TaMo5Pt10 (Immm)

This crystal was modelled from V3Pt5 (P4/mmm) by replacing V by Mo, then relaxing it anew from a structure of space group Cmmm, then replacing 16.7% of the Mo by Ta in an ordered pattern.

The geometry is from r2SCAN (500 eV cutoff) under symmetry constraints. Values from the hybrid HSE06, PBEsol and the machine-learned potential PET-OMAD-S follow a separate relaxation.

Computing times, on virtual CPUs of a shared AMD EPYC server
Method | k-points | One run
r2SCAN | 6×6×6 | 86 s on 2 CPUs
PBEsol | 6×6×6 | 2.1 min on 1 CPU
r2SCAN+rVV10+SOC | 6×6×6 | 88 s on 6 CPUs
HSE06 | 6×6×6 | 68 s on 16 CPUs
PET-OMAD-S | n/a | under 1 s on 1 CPU
One run is the wall time to compute the 16-atom cell from scratch, at fixed geometry with those k-points, plus any analysis of its bands, orbitals and charges, which differs between methods.

HSE06 tends to make a metal's bands too wide and its moments too large, so a GGA is often nearer to measurement. The density of states is a broadened average over interpolated bands, and can be 20% or more from the value at the Fermi level itself.

data_TaMo5Pt10
_symmetry_space_group_name_H-M 'Immm'
_symmetry_Int_Tables_number 71
_cell_length_a 7.731
_cell_length_b 7.809
_cell_length_c 8.145
_cell_angle_alpha 90
_cell_angle_beta 90
_cell_angle_gamma 90
loop_
_atom_site_label
_atom_site_fract_x
_atom_site_fract_y
_atom_site_fract_z
Ta1 0 0 0
Mo1 0.5 0 0
Mo2 0.2568 0.2487 0
Pt1 0 0.5 0
Pt2 0 0 0.5
Pt3 0 0.2538 0.2446
Pt4 0.2499 0 0.2422

Property | r2SCAN | HSE06 | PBEsol | PET-OMAD-S
Formation energy (eV/atom) | −0.258 | −0.268 | −0.270 | −0.281
Volume per atom (Å³) | 15.37 | 15.19 | 15.11 | 15.06
Bulk modulus (GPa) | n/a | n/a | 288 | 271
Density of states within 0.4 eV of E_F (states/eV per atom) | 1.01 | 0.76 | 1.05 | n/a
Shear modulus (GPa) | n/a | n/a | 121 | 119
Debye temperature from elasticity (K) | n/a | n/a | 350 | 347

It has no band gap in r2SCAN, and the states at the Fermi level are mainly Mo d and Pt d. It has none in HSE06 either. The force field EAM disagrees on the shear modulus, giving 31 GPa.

At 0 K, PBEsol finds no imaginary vibration at the zone centre. Its r2SCAN energy of mixing from Mo3Pt5 and Ta3Pt5 in the Cmmm structure is +28 meV/atom.